Relaxed structures from a DFT study of Sr on Ge's site in GeSi (F-43m)

They can include metastable forms and reference structures, such as a clean host or a free molecule. Learned potentials proposed many of the starting structures, and made any amorphous part.

A periodic cell (Ge26Si27Sr), relaxed in r2SCAN:
54
Lattice="-8.3202 0 8.3202 0 8.3202 8.3202 -8.3202 8.3202 0" pbc="T T T"
Ge -2.731 0.321 2.709
Ge -5.562 2.898 2.744
Ge -8.37 5.493 2.936
Si -4.155 4.273 4.136
Si -6.943 7.014 4.137
Si -9.648 9.862 4.184
Ge -5.305 0.054 5.292
Ge -2.765 2.902 5.546
Ge -5.561 5.613 5.539
Ge -8.341 8.363 5.537
Ge -8.277 2.661 5.636
Ge -11.045 5.487 5.576
Si -6.915 4.174 6.905
Si -9.702 6.955 6.923
Si -4.153 7.011 6.922
Si -12.438 9.746 6.879
Si -6.944 9.754 6.923
Si -9.684 12.581 6.965
Ge -5.659 2.646 8.267
Ge -11.02 2.802 8.259
Ge -13.829 5.599 8.281
Ge -8.309 5.555 8.295
Ge -11.089 8.35 8.294
Ge -5.557 8.361 8.315
Ge -8.333 11.13 8.32
Ge -2.961 5.479 8.355
Sr -8.56 15.428 8.504
Si -15.501 9.583 9.5
Si -4.206 9.857 9.625
Si -9.72 4.219 9.703
Si -12.51 7.025 9.704
Si -6.933 6.953 9.687
Si -9.716 9.737 9.704
Si -12.609 12.313 9.664
Si -6.981 12.584 9.671
Si -10.512 14.74 10.496
Ge -8.278 2.801 11.001
Ge -5.585 5.484 11.028
Ge -13.958 8.447 11.014
Ge -11.087 5.646 11.068
Ge -8.306 8.348 11.074
Ge -11.125 11.069 11.116
Si -12.241 15.074 12.226
Si -6.892 9.745 12.425
Si -9.719 7.024 12.492
Si -12.493 9.664 12.486
Si -15.266 12.468 12.455
Si -9.675 12.328 12.59
Ge -8.294 5.596 13.809
Ge -13.863 11.102 13.842
Ge -11.022 8.447 13.947
Si -14.885 15.239 14.869
Si -12.481 12.47 15.25
Si -9.51 9.604 15.478

A periodic cell (Ge26Si27Sr, charge -1, atomic moments summing to 0.5 μB), relaxed in r2SCAN:
54
Lattice="-8.3202 0 8.3202 0 8.3202 8.3202 -8.3202 8.3202 0" pbc="T T T"
Ge -2.681 0.211 2.667
Ge -5.536 2.858 2.744
Ge -8.336 5.461 2.905
Si -4.148 4.261 4.13
Si -6.941 7.001 4.125
Si -9.65 9.828 4.139
Ge -5.321 0.028 5.31
Ge -2.759 2.861 5.516
Ge -5.554 5.606 5.534
Ge -8.337 8.36 5.524
Ge -8.295 2.682 5.626
Ge -11.07 5.515 5.563
Si -6.917 4.179 6.907
Si -9.709 6.961 6.918
Si -4.141 6.999 6.918
Si -6.931 9.746 6.915
Si -12.465 9.754 6.871
Si -9.681 12.551 6.925
Ge -5.639 2.675 8.286
Ge -11.035 2.812 8.254
Ge -2.919 5.452 8.311
Ge -13.845 5.606 8.274
Ge -8.311 5.568 8.296
Ge -11.099 8.362 8.285
Ge -5.54 8.358 8.316
Ge -8.325 11.124 8.309
Sr -8.632 15.52 8.602
Si -15.492 9.621 9.501
Si -4.158 9.822 9.636
Si -9.722 4.222 9.701
Si -12.516 7.026 9.695
Si -6.928 6.958 9.693
Si -9.713 9.736 9.7
Si -12.591 12.354 9.675
Si -6.947 12.552 9.671
Si -10.559 14.548 10.533
Ge -8.274 2.814 11.013
Ge -13.96 8.45 11.01
Ge -5.57 5.514 11.056
Ge -11.087 5.653 11.065
Ge -8.298 8.36 11.082
Ge -11.121 11.072 11.113
Si -12.261 15.149 12.249
Si -9.716 7.026 12.493
Si -12.5 9.673 12.485
Si -6.886 9.75 12.454
Si -15.275 12.494 12.453
Si -9.686 12.357 12.582
Ge -8.291 5.606 13.818
Ge -13.864 11.123 13.841
Ge -11.025 8.452 13.941
Si -14.967 15.286 14.943
Si -12.48 12.493 15.257
Si -9.519 9.629 15.471

A periodic cell (Ge26Si27Sr, charge -1, atomic moments summing to 0.5 μB), relaxed in r2SCAN:
54
Lattice="-8.3202 0 8.3202 0 8.3202 8.3202 -8.3202 8.3202 0" pbc="T T T"
Ge -2.761 0.171 2.767
Ge -5.537 2.834 2.782
Ge -8.281 5.531 2.87
Si -6.912 7.034 4.142
Si -4.161 4.254 4.159
Si -9.67 9.813 4.155
Ge -5.544 0.164 5.546
Ge -2.784 2.838 5.537
Ge -11.096 5.582 5.545
Ge -8.332 8.373 5.543
Ge -8.366 2.776 5.623
Ge -5.555 5.621 5.555
Si -6.929 4.204 6.927
Si -9.709 6.977 6.931
Si -4.14 7.029 6.915
Si -6.92 9.755 6.923
Si -9.707 12.528 6.934
Si -12.485 9.807 6.968
Ge -11.012 2.777 8.274
Ge -2.87 5.521 8.289
Ge -8.318 5.587 8.321
Ge -11.096 8.372 8.309
Ge -5.54 8.37 8.334
Ge -8.319 11.127 8.32
Sr -8.336 15.441 8.322
Ge -5.631 2.767 8.364
Ge -13.773 5.53 8.358
Si -15.464 9.614 9.499
Si -9.709 4.206 9.713
Si -12.499 7.034 9.727
Si -6.926 6.973 9.713
Si -9.716 9.755 9.72
Si -4.153 9.808 9.672
Si -12.535 12.466 9.704
Si -6.933 12.53 9.706
Si -10.4 14.684 10.405
Ge -8.272 2.774 11.014
Ge -13.934 8.477 11.026
Ge -11.086 5.622 11.084
Ge -5.536 5.58 11.103
Ge -8.306 8.37 11.097
Ge -11.11 11.124 11.112
Si -15.254 12.475 12.431
Si -9.727 7.033 12.497
Si -12.476 9.711 12.484
Si -6.966 9.806 12.485
Si -9.704 12.478 12.527
Si -12.467 15.32 12.473
Ge -8.358 5.524 13.768
Ge -11.024 8.473 13.938
Ge -13.849 11.125 13.851
Si -14.582 14.703 14.575
Si -12.432 12.476 15.258
Si -9.499 9.625 15.461

A periodic cell (Ge26Si27Sr, charge -2), relaxed in r2SCAN:
54
Lattice="-8.3202 0 8.3202 0 8.3202 8.3202 -8.3202 8.3202 0" pbc="T T T"
Ge -2.706 0.073 2.731
Ge -5.522 2.819 2.752
Si -4.139 4.234 4.136
Si -6.954 6.97 4.113
Si -9.655 9.776 4.127
Ge -13.716 8.331 5.437
Ge -2.739 2.826 5.514
Ge -5.543 5.601 5.533
Ge -8.331 8.336 5.534
Ge -8.277 2.67 5.67
Si -6.891 4.186 6.934
Si -9.711 6.944 6.934
Si -4.117 6.985 6.92
Si -6.92 9.721 6.928
Si -12.462 9.769 6.901
Si -9.645 12.529 6.887
Ge -11.029 2.776 8.267
Ge -2.815 5.474 8.256
Ge -8.305 5.561 8.321
Ge -11.106 8.349 8.3
Ge -5.522 8.335 8.333
Ge -13.85 11.099 8.345
Ge -8.32 11.104 8.316
Sr -8.667 15.682 8.921
Si -15.414 9.728 9.496
Si -9.725 4.204 9.714
Si -12.536 6.999 9.69
Si -6.92 6.951 9.722
Si -9.704 9.71 9.712
Si -4.123 9.768 9.677
Si -6.927 12.523 9.682
Si -12.466 12.467 9.751
Si -10.64 14.338 10.583
Ge -8.272 2.812 11.044
Ge -13.964 8.442 11.002
Ge -11.092 5.645 11.071
Ge -8.291 8.351 11.113
Ge -11.107 11.033 11.142
Ge -13.875 13.859 11.114
Ge -8.34 13.701 11.24
Si -12.359 15.228 12.396
Si -9.708 6.997 12.511
Si -12.509 9.647 12.504
Si -6.876 9.742 12.489
Si -15.284 12.503 12.472
Si -9.695 12.326 12.629
Ge -8.247 5.621 13.852
Ge -11.007 8.442 13.948
Ge -13.865 11.116 13.851
Ge -11.095 13.825 13.906
Si -15.177 15.444 15.125
Si -12.491 12.479 15.299
Si -9.471 9.589 15.506
Ge -13.899 13.944 16.564

A periodic cell (Ge63Si64Sr, charge -2), relaxed in r2SCAN:
128
Lattice="-11.0936 0 11.0936 0 11.0936 11.0936 -11.0936 11.0936 0" pbc="T T T"
Ge -2.764 0.06 2.78
Ge -5.54 2.77 2.775
Ge -8.323 5.559 2.769
Si -9.716 9.723 4.142
Si -4.155 4.168 4.16
Si -6.933 6.947 4.157
Si -12.44 12.515 4.153
Ge -8.304 2.774 5.542
Ge -5.54 5.558 5.548
Ge -8.334 8.324 5.541
Ge -13.854 13.868 5.543
Ge -8.325 13.855 5.548
Ge -11.107 11.083 5.552
Ge -5.548 11.096 5.561
Ge -11.084 16.637 5.552
Si -6.921 4.168 6.936
Si -9.707 6.926 6.939
Si -4.154 6.949 6.94
Si -12.487 9.695 6.949
Si -6.934 9.698 6.939
Si -15.247 12.479 6.923
Si -9.712 12.472 6.938
Si -12.48 15.259 6.939
Ge -19.33 11.098 8.248
Ge -8.312 5.55 8.331
Ge -11.092 8.31 8.332
Ge -5.539 8.324 8.339
Ge -13.871 11.09 8.326
Ge -8.318 11.088 8.328
Ge -16.614 13.873 8.319
Ge -11.097 13.859 8.324
Ge -5.533 13.852 8.335
Ge -8.319 16.629 8.326
Ge -13.853 16.657 8.328
Ge -11.093 2.7 8.396
Si -9.695 4.152 9.707
Si -12.479 6.921 9.718
Si -6.919 6.927 9.725
Si -15.26 9.703 9.712
Si -9.7 9.7 9.717
Si -4.138 9.73 9.703
Si -18.018 12.497 9.695
Si -12.481 12.475 9.714
Si -6.925 12.47 9.72
Si -9.708 15.246 9.713
Si -15.243 15.264 9.713
Si -12.434 18.046 9.69
Ge -11.094 5.526 11.104
Ge -2.829 8.245 11.061
Ge -13.868 8.315 11.098
Ge -8.317 8.307 11.109
Ge -16.652 11.091 11.092
Ge -11.091 11.085 11.105
Ge -5.537 11.082 11.113
Ge -19.415 13.859 11.104
Ge -13.872 13.855 11.1
Ge -8.316 13.859 11.101
Ge -16.644 16.61 11.12
Ge -11.099 16.628 11.103
Ge -5.545 16.632 11.094
Sr -11.498 21.319 11.702
Si -20.892 12.486 12.351
Si -12.491 4.147 12.492
Si -15.266 6.941 12.487
Si -9.71 6.921 12.489
Si -18.072 9.726 12.473
Si -12.48 9.7 12.491
Si -6.933 9.698 12.497
Si -15.265 12.472 12.487
Si -9.698 12.475 12.493
Si -4.147 12.509 12.461
Si -18.034 15.229 12.476
Si -12.481 15.233 12.492
Si -6.933 15.255 12.489
Si -15.266 17.992 12.518
Si -9.704 18.043 12.458
Si -13.417 19.896 13.392
Ge -19.473 11.167 13.814
Ge -22.13 13.877 13.85
Ge -13.864 5.557 13.867
Ge -16.658 8.345 13.855
Ge -11.088 8.314 13.88
Ge -13.866 11.092 13.875
Ge -8.311 11.088 13.884
Ge -16.664 13.837 13.883
Ge -11.089 13.854 13.88
Ge -19.414 16.619 13.871
Ge -13.877 16.582 13.899
Ge -16.66 19.392 13.89
Ge -11.101 19.273 13.995
Si -15.206 20.777 15.227
Si -12.482 6.938 15.27
Si -15.26 9.71 15.261
Si -9.704 9.705 15.27
Si -18.05 12.442 15.261
Si -12.476 12.472 15.273
Si -6.911 12.473 15.265
Si -15.27 15.207 15.28
Si -20.808 15.257 15.262
Si -9.698 15.252 15.259
Si -18.043 18.009 15.263
Si -12.492 17.914 15.361
Ge -19.411 19.398 16.649
Ge -16.601 22.159 16.622
Ge -13.856 8.342 16.657
Ge -11.085 11.089 16.664
Ge -13.869 13.839 16.675
Ge -11.091 16.548 16.721
Ge -16.646 16.621 16.656
Ge -13.876 19.38 16.681
Si -9.688 12.492 18.033
Si -18.028 15.229 18.043
Si -20.803 18.014 18.027
Si -17.981 20.792 17.994
Si -12.477 9.72 18.068
Si -15.244 12.443 18.059
Si -12.464 15.172 18.102
Si -15.259 18.002 18.064
Ge -13.859 16.609 19.432
Ge -22.111 19.44 19.412
Ge -16.648 19.394 19.43
Ge -13.806 11.161 19.478
Si -20.739 20.922 20.707
Si -15.245 15.242 20.828
Si -18.033 18.012 20.823
Si -12.331 12.38 20.965
Ge -13.83 13.844 22.142
Ge -19.433 19.451 22.116

A periodic cell (Ge63Si64Sr), relaxed in r2SCAN:
128
Lattice="-11.0936 0 11.0936 0 11.0936 11.0936 -11.0936 11.0936 0" pbc="T T T"
Ge -5.531 5.523 0.011
Ge -2.754 0.218 2.755
Ge -5.564 2.794 2.778
Ge -8.33 5.579 2.781
Ge -11.115 8.257 2.913
Si -4.16 4.172 4.162
Si -6.935 6.954 4.17
Si -9.693 9.746 4.166
Si -12.423 12.562 4.191
Ge -8.299 2.773 5.532
Ge -0.01 5.524 5.531
Ge -5.549 5.55 5.55
Ge -8.323 13.869 5.545
Ge -2.776 2.794 5.565
Ge -13.85 8.292 5.573
Ge -8.333 8.323 5.555
Ge -11.101 11.095 5.559
Ge -5.554 11.097 5.555
Si -6.934 4.167 6.936
Si -9.709 6.92 6.939
Si -4.169 6.954 6.935
Si -12.479 9.704 6.947
Si -6.939 9.71 6.939
Si -15.254 12.461 6.912
Si -9.708 12.487 6.938
Si -12.485 15.273 6.954
Ge -8.218 0.144 8.22
Ge -5.526 2.776 8.302
Ge -13.864 5.546 8.321
Ge -8.328 5.537 8.331
Ge -2.779 5.581 8.331
Ge -16.65 8.317 8.34
Ge -11.092 8.309 8.326
Ge -5.554 8.323 8.333
Ge -13.869 11.092 8.323
Ge -8.325 11.095 8.325
Ge -11.102 13.865 8.326
Ge -5.544 13.867 8.326
Ge -8.328 16.631 8.329
Si -9.711 4.141 9.713
Si -12.48 6.928 9.715
Si -6.938 6.921 9.712
Si -15.255 9.71 9.714
Si -9.707 9.703 9.709
Si -4.166 9.745 9.694
Si -17.998 12.531 9.741
Si -12.484 12.479 9.714
Si -6.939 12.487 9.71
Si -9.713 15.248 9.713
Si -15.247 15.253 9.701
Si -12.474 18.05 9.744
Ge -11.097 5.533 11.098
Ge -19.358 8.303 11.113
Ge -13.868 8.319 11.096
Ge -8.325 8.309 11.095
Ge -2.913 8.256 11.117
Ge -16.641 11.093 11.101
Ge -11.095 11.087 11.097
Ge -5.56 11.095 11.101
Ge -19.484 13.814 11.132
Ge -13.871 13.864 11.098
Ge -8.327 13.865 11.104
Ge -16.703 16.557 11.083
Ge -11.104 16.627 11.104
Sr -11.283 21.047 11.279
Si -20.95 12.371 12.364
Si -4.193 12.559 12.425
Si -12.485 4.153 12.487
Si -15.257 6.938 12.484
Si -9.715 6.929 12.481
Si -18.037 9.75 12.515
Si -12.486 9.709 12.486
Si -6.946 9.704 12.481
Si -15.261 12.487 12.491
Si -9.714 12.479 12.486
Si -18.078 15.202 12.482
Si -12.495 15.251 12.496
Si -6.954 15.272 12.486
Si -15.346 17.923 12.479
Si -9.743 18.046 12.477
Si -13.271 20.202 13.273
Ge -19.46 11.178 13.839
Ge -22.129 13.867 13.825
Ge -13.866 5.549 13.866
Ge -8.319 5.549 13.865
Ge -16.643 8.327 13.867
Ge -11.096 8.319 13.868
Ge -5.569 8.293 13.852
Ge -13.872 11.096 13.872
Ge -8.321 11.093 13.871
Ge -16.662 13.856 13.881
Ge -11.097 13.865 13.873
Ge -13.886 16.622 13.889
Si -15.134 20.744 15.137
Si -20.794 15.255 15.24
Si -12.484 6.938 15.257
Si -15.261 9.716 15.261
Si -9.713 9.71 15.255
Si -18.035 12.464 15.266
Si -12.491 12.487 15.261
Si -6.909 12.459 15.258
Si -15.267 15.235 15.269
Si -9.699 15.251 15.25
Si -12.475 17.925 15.347
Si -18.041 18.032 15.266
Ge -13.866 8.328 16.645
Ge -11.1 11.094 16.641
Ge -16.648 16.642 16.648
Ge -16.58 22.124 16.585
Ge -8.339 8.318 16.65
Ge -13.88 13.855 16.665
Ge -11.08 16.558 16.703
Si -12.514 9.752 18.038
Si -15.266 12.462 18.038
Si -9.742 12.529 18.001
Si -18.031 15.248 18.033
Si -20.807 17.985 18.006
Si -15.265 18.03 18.043
Si -17.992 20.787 17.993
Si -12.48 15.203 18.077
Ge -11.109 8.306 19.358
Ge -13.838 11.178 19.463
Ge -11.131 13.818 19.484
Si -20.355 20.539 20.358
Si -15.241 15.253 20.798
Si -18.006 17.985 20.809
Si -12.363 12.375 20.949
Ge -13.824 13.865 22.133

A periodic cell (Ge63Si64Sr, charge -1, atomic moments summing to 0.5 μB), relaxed in r2SCAN:
128
Lattice="-11.0936 0 11.0936 0 11.0936 11.0936 -11.0936 11.0936 0" pbc="T T T"
Ge -2.742 0.118 2.747
Ge -2.774 5.543 2.776
Ge -8.327 5.561 2.781
Ge -5.558 8.329 2.774
Ge -11.095 8.222 2.899
Si -4.162 4.16 4.164
Si -6.938 6.946 4.17
Si -9.704 9.73 4.161
Si -12.444 12.525 4.169
Ge -8.307 2.773 5.533
Ge -8.329 13.86 5.55
Ge -11.096 16.621 5.545
Ge -5.549 5.545 5.551
Ge -8.341 8.316 5.556
Ge -2.771 8.329 5.561
Ge -11.112 11.083 5.557
Ge -5.558 11.089 5.561
Ge -13.867 13.867 5.556
Si -6.936 4.163 6.939
Si -9.719 6.915 6.941
Si -4.168 6.945 6.94
Si -12.49 9.693 6.95
Si -6.943 9.697 6.944
Si -15.26 12.466 6.918
Si -9.715 12.474 6.938
Si -12.488 15.259 6.946
Ge -8.207 0.081 8.21
Ge -8.329 5.538 8.333
Ge -2.776 5.562 8.329
Ge -11.098 8.305 8.329
Ge -5.554 8.316 8.342
Ge -13.878 11.087 8.321
Ge -8.328 11.088 8.331
Ge -16.622 13.869 8.31
Ge -11.106 13.855 8.328
Ge -5.545 13.859 8.335
Ge -8.329 16.625 8.334
Si -9.711 4.14 9.714
Si -12.484 6.92 9.717
Si -6.937 6.915 9.721
Si -15.258 9.701 9.714
Si -9.71 9.695 9.714
Si -4.158 9.728 9.707
Si -18.011 12.512 9.721
Si -12.491 12.469 9.714
Si -6.934 12.473 9.719
Si -9.715 15.239 9.718
Si -15.254 15.253 9.709
Si -12.469 18.036 9.721
Ge -11.099 5.528 11.104
Ge -2.893 8.22 11.096
Ge -19.381 8.315 11.096
Ge -13.871 8.309 11.1
Ge -8.325 8.305 11.102
Ge -16.646 11.088 11.097
Ge -11.097 11.084 11.1
Ge -5.553 11.082 11.115
Ge -19.476 13.807 11.121
Ge -13.875 13.857 11.098
Ge -8.325 13.855 11.109
Ge -16.698 16.56 11.104
Ge -11.104 16.624 11.106
Ge -5.543 16.621 11.1
Sr -11.43 21.135 11.43
Si -20.946 12.387 12.362
Si -4.167 12.523 12.449
Si -12.487 4.142 12.491
Si -15.264 6.931 12.489
Si -9.714 6.92 12.487
Si -18.049 9.741 12.508
Si -12.487 9.702 12.489
Si -6.944 9.692 12.495
Si -15.267 12.48 12.492
Si -9.71 12.468 12.494
Si -18.082 15.193 12.482
Si -12.492 15.237 12.495
Si -6.945 15.259 12.491
Si -15.335 17.933 12.496
Si -9.721 18.035 12.475
Si -13.356 20.004 13.358
Ge -19.469 11.168 13.839
Ge -22.141 13.853 13.84
Ge -11.098 8.31 13.875
Ge -13.871 11.092 13.875
Ge -8.317 11.086 13.882
Ge -16.667 13.846 13.886
Ge -11.095 13.857 13.877
Ge -5.554 13.867 13.87
Ge -19.422 16.622 13.873
Ge -13.884 16.602 13.89
Ge -16.662 19.384 13.877
Si -20.809 15.245 15.25
Si -15.163 20.761 15.169
Si -12.487 6.931 15.266
Si -15.262 9.709 15.264
Si -9.712 9.7 15.262
Si -18.044 12.452 15.269
Si -12.489 12.481 15.27
Si -6.915 12.464 15.264
Si -15.271 15.224 15.275
Si -9.707 15.251 15.258
Si -12.493 17.936 15.341
Si -18.049 18.013 15.265
Ge -11.094 11.089 16.649
Ge -16.586 22.141 16.591
Ge -13.883 13.846 16.673
Ge -16.653 16.629 16.656
Ge -11.1 16.561 16.701
Ge -19.424 19.401 16.654
Ge -13.873 19.385 16.671
Si -15.266 12.451 18.049
Si -9.719 12.511 18.015
Si -18.035 15.237 18.04
Si -20.807 17.997 18.023
Si -17.975 20.789 17.978
Si -12.504 9.741 18.051
Si -12.478 15.193 18.085
Si -15.263 18.012 18.053
Ge -11.089 8.317 19.382
Ge -13.869 16.62 19.426
Ge -16.651 19.401 19.429
Ge -13.834 11.166 19.473
Ge -11.117 13.81 19.478
Si -20.514 20.691 20.518
Si -15.247 15.243 20.816
Si -18.021 17.998 20.813
Si -12.359 12.39 20.948
Ge -13.836 13.851 22.146

A periodic cell (Ge63Si64Sr, charge -2), relaxed in r2SCAN:
128
Lattice="-11.0936 0 11.0936 0 11.0936 11.0936 -11.0936 11.0936 0" pbc="T T T"
Ge -2.773 0.054 2.787
Ge -5.54 2.766 2.776
Ge -8.322 5.559 2.77
Ge -11.085 8.196 2.906
Si -12.44 12.505 4.149
Si -4.153 4.159 4.161
Si -6.93 6.939 4.162
Si -9.697 9.719 4.155
Ge -8.311 2.775 5.541
Ge -13.853 13.863 5.544
Ge -8.32 13.863 5.549
Ge -11.094 5.47 5.622
Ge -5.542 5.548 5.551
Ge -13.873 8.302 5.582
Ge -8.328 8.319 5.55
Ge -11.099 11.085 5.554
Ge -5.553 11.091 5.557
Si -6.926 4.159 6.939
Si -9.706 6.917 6.941
Si -4.154 6.94 6.937
Si -6.933 9.692 6.941
Si -15.25 12.474 6.921
Si -9.706 12.473 6.938
Si -12.48 15.257 6.937
Si -12.481 9.695 6.951
Ge -8.238 0.011 8.25
Ge -8.32 5.542 8.331
Ge -11.091 8.309 8.331
Ge -5.545 8.316 8.336
Ge -13.873 11.091 8.325
Ge -8.317 11.087 8.327
Ge -16.614 13.873 8.32
Ge -11.097 13.864 8.325
Ge -5.535 13.861 8.331
Ge -8.321 16.64 8.326
Ge -13.85 16.656 8.329
Si -9.7 4.141 9.712
Si -12.477 6.918 9.718
Si -6.926 6.915 9.721
Si -15.258 9.7 9.713
Si -9.703 9.697 9.715
Si -4.15 9.72 9.694
Si -18.014 12.494 9.698
Si -12.482 12.474 9.713
Si -6.926 12.472 9.717
Si -15.244 15.264 9.713
Si -9.708 15.25 9.715
Si -12.443 18.049 9.697
Ge -11.092 5.528 11.104
Ge -13.868 8.314 11.1
Ge -8.317 8.31 11.102
Ge -2.839 8.257 11.071
Ge -16.651 11.09 11.096
Ge -11.092 11.088 11.103
Ge -5.539 11.084 11.108
Ge -19.409 13.859 11.108
Ge -13.872 13.861 11.101
Ge -8.318 13.863 11.102
Ge -16.656 16.61 11.116
Ge -11.098 16.637 11.108
Ge -5.547 16.632 11.097
Sr -11.494 21.353 11.716
Si -20.849 12.476 12.383
Si -12.479 4.129 12.484
Si -15.259 6.927 12.488
Si -9.704 6.918 12.488
Si -18.06 9.716 12.48
Si -12.479 9.698 12.492
Si -6.937 9.698 12.491
Si -15.261 12.471 12.488
Si -9.702 12.474 12.493
Si -4.143 12.502 12.46
Si -18.033 15.226 12.478
Si -12.482 15.237 12.494
Si -6.932 15.251 12.492
Si -15.276 17.991 12.504
Si -9.695 18.047 12.461
Si -13.403 19.894 13.403
Ge -19.448 11.154 13.831
Ge -13.856 5.54 13.861
Ge -16.651 8.334 13.858
Ge -11.086 8.314 13.878
Ge -13.867 11.091 13.877
Ge -8.314 11.089 13.882
Ge -16.657 13.846 13.884
Ge -22.119 13.871 13.851
Ge -11.091 13.859 13.882
Ge -19.409 16.62 13.874
Ge -13.876 16.604 13.893
Ge -16.658 19.402 13.882
Si -15.219 20.783 15.234
Si -12.482 6.928 15.262
Si -15.26 9.703 15.262
Si -9.701 9.701 15.27
Si -18.04 12.448 15.264
Si -12.476 12.47 15.272
Si -6.915 12.469 15.268
Si -15.258 15.218 15.274
Si -20.809 15.258 15.269
Si -9.701 15.255 15.26
Si -18.038 18.012 15.265
Si -12.491 17.931 15.352
Ge -22.18 16.641 16.646
Ge -16.613 22.158 16.627
Ge -13.855 8.332 16.65
Ge -11.087 11.088 16.662
Ge -13.865 13.848 16.672
Ge -16.64 16.628 16.654
Ge -19.411 19.403 16.661
Si -15.257 12.451 18.039
Si -9.691 12.488 18.033
Si -18.029 15.239 18.043
Si -20.814 18.016 18.035
Si -17.987 20.795 18.003
Si -12.481 9.712 18.059
Si -12.458 15.18 18.096
Si -15.255 18.008 18.059
Ge -13.837 11.146 19.445
Ge -13.861 16.612 19.429
Ge -16.653 19.399 19.431
Ge -22.115 19.454 19.42
Ge -11.104 13.79 19.489
Si -20.737 20.926 20.713
Si -15.251 15.246 20.827
Si -18.036 18.014 20.829
Si -12.38 12.36 20.922
Ge -13.832 13.844 22.133
Ge -19.432 19.464 22.115

A periodic cell (Ge63Si64Sr), relaxed in r2SCAN:
128
Lattice="-11.0936 0 11.0936 0 11.0936 11.0936 -11.0936 11.0936 0" pbc="T T T"
Ge -5.529 5.527 0.008
Ge -2.754 0.193 2.756
Ge -5.565 2.795 2.782
Ge -8.326 5.576 2.783
Ge -11.11 8.254 2.908
Si -4.162 4.172 4.163
Si -6.936 6.956 4.17
Si -9.697 9.734 4.174
Si -12.436 12.551 4.186
Ge -8.301 2.779 5.53
Ge -0.007 5.526 5.53
Ge -5.549 5.559 5.55
Ge -8.327 13.868 5.547
Ge -2.78 2.795 5.566
Ge -13.856 8.305 5.569
Ge -8.336 8.324 5.562
Ge -11.105 11.099 5.561
Ge -5.555 11.086 5.556
Si -6.933 4.168 6.934
Si -9.713 6.918 6.944
Si -4.169 6.957 6.937
Si -12.482 9.703 6.948
Si -6.946 9.707 6.946
Si -15.257 12.463 6.914
Si -9.712 12.486 6.941
Si -12.485 15.27 6.95
Ge -8.218 0.12 8.22
Ge -5.53 2.779 8.302
Ge -13.867 5.547 8.32
Ge -8.33 5.538 8.331
Ge -2.782 5.576 8.326
Ge -16.646 8.325 8.329
Ge -11.096 8.314 8.327
Ge -5.56 8.325 8.337
Ge -13.873 11.098 8.32
Ge -8.33 11.1 8.331
Ge -11.104 13.87 8.328
Ge -5.546 13.868 8.328
Ge -8.327 16.637 8.328
Si -9.713 4.142 9.714
Si -12.482 6.93 9.714
Si -6.941 6.918 9.714
Si -15.253 9.709 9.711
Si -9.709 9.7 9.71
Si -4.173 9.735 9.7
Si -18.003 12.522 9.731
Si -12.486 12.477 9.713
Si -6.939 12.485 9.714
Si -9.711 15.249 9.713
Si -15.251 15.252 9.702
Si -12.479 18.037 9.737
Ge -11.097 5.54 11.098
Ge -19.355 8.299 11.108
Ge -13.869 8.321 11.096
Ge -8.325 8.314 11.097
Ge -2.906 8.253 11.111
Ge -16.639 11.097 11.096
Ge -11.096 11.09 11.096
Ge -5.558 11.099 11.108
Ge -19.475 13.82 11.125
Ge -13.873 13.866 11.096
Ge -8.327 13.87 11.105
Ge -16.7 16.568 11.087
Ge -11.105 16.628 11.106
Sr -11.288 21.089 11.286
Si -20.917 12.397 12.397
Si -4.184 12.553 12.438
Si -12.483 4.154 12.484
Si -15.255 6.933 12.483
Si -9.712 6.929 12.483
Si -18.031 9.742 12.507
Si -12.483 9.706 12.485
Si -6.947 9.703 12.485
Si -15.259 12.482 12.49
Si -9.712 12.477 12.486
Si -18.072 15.205 12.482
Si -12.495 15.245 12.497
Si -6.949 15.27 12.486
Si -15.341 17.936 12.485
Si -9.736 18.039 12.48
Si -13.279 20.167 13.28
Ge -22.142 13.87 13.837
Ge -13.865 5.55 13.867
Ge -16.642 8.328 13.865
Ge -11.095 8.321 13.871
Ge -5.567 8.304 13.858
Ge -19.451 11.15 13.85
Ge -13.869 11.095 13.871
Ge -8.32 11.098 13.874
Ge -16.659 13.856 13.879
Ge -11.095 13.865 13.874
Ge -19.412 16.64 13.867
Ge -13.885 16.627 13.887
Si -15.143 20.753 15.145
Si -20.796 15.253 15.244
Si -12.482 6.933 15.256
Si -15.257 9.71 15.258
Si -9.71 9.709 15.255
Si -18.034 12.467 15.268
Si -12.488 12.482 15.261
Si -6.913 12.463 15.257
Si -15.266 15.235 15.268
Si -9.702 15.253 15.251
Si -12.483 17.936 15.343
Si -18.037 18.026 15.263
Ge -13.864 8.328 16.642
Ge -8.328 8.325 16.648
Ge -11.095 11.096 16.64
Ge -16.648 16.638 16.649
Ge -16.579 22.14 16.579
Ge -13.877 13.855 16.661
Ge -11.086 16.568 16.702
Si -12.506 9.741 18.033
Si -15.268 12.467 18.035
Si -9.729 12.522 18.003
Si -18.033 15.246 18.034
Si -20.8 17.991 18.003
Si -15.262 18.026 18.038
Si -17.983 20.801 17.985
Si -12.481 15.205 18.074
Ge -11.107 8.298 19.357
Ge -13.849 11.15 19.453
Ge -11.124 13.819 19.475
Si -20.351 20.508 20.352
Si -15.243 15.254 20.797
Si -18.002 17.992 20.801
Si -12.397 12.399 20.919
Ge -13.836 13.872 22.143
